Relaxed structures: PdCd3

Films of PdCd3 with (111) faces were cut to different thicknesses. Each has the bulk's composition, and bare surfaces. The in-plane lattice was held at the bulk's, and all atoms relaxed.

The (111) surface of PdCd3 (Pm-3m), 4.8 Å film, relaxed in PBEsol (Quantum ESPRESSO):
8
Lattice="5.8917 0 0 -2.9458 5.1024 0 0 0 15.405" pbc="T T F"
Cd 1.468 0.847 6.349
Cd 4.424 0.847 6.349
Cd 2.946 3.408 6.349
Pd 0 3.402 6.792
Pd 2.946 1.701 8.613
Cd 0 1.695 9.056
Cd -1.478 4.255 9.056
Cd 1.478 4.255 9.056

The (111) surface of PdCd3 (Pm-3m), 7.2 Å film, relaxed in PBEsol (Quantum ESPRESSO):
12
Lattice="5.8917 0 0 -2.9458 5.1024 0 0 0 17.81" pbc="T T F"
Cd 1.49 0.86 6.357
Cd 4.402 0.86 6.357
Cd 2.946 3.382 6.357
Pd 0 3.402 6.728
Cd 0 1.701 8.905
Pd 2.946 1.701 8.905
Cd -1.473 4.252 8.905
Cd 1.473 4.252 8.905
Pd 0 0 11.082
Cd 2.946 0.02 11.453
Cd 1.49 2.541 11.453
Cd 4.402 2.541 11.453

The (111) surface of PdCd3 (Pm-3m), 9.6 Å film, relaxed in PBEsol (Quantum ESPRESSO):
16
Lattice="5.8917 0 0 -2.9458 5.1024 0 0 0 20.215" pbc="T T F"
Cd 1.498 0.865 6.309
Cd 4.393 0.865 6.309
Cd 2.946 3.372 6.309
Pd 0 3.402 6.689
Cd 0 1.688 8.866
Cd -1.484 4.258 8.866
Cd 1.484 4.258 8.866
Pd 2.946 1.701 9.035
Pd 0 0 11.18
Cd 2.946 0.013 11.349
Cd 1.484 2.545 11.349
Cd 4.407 2.545 11.349
Pd 0 3.402 13.526
Cd 1.448 0.836 13.906
Cd 4.444 0.836 13.906
Cd 2.946 3.431 13.906
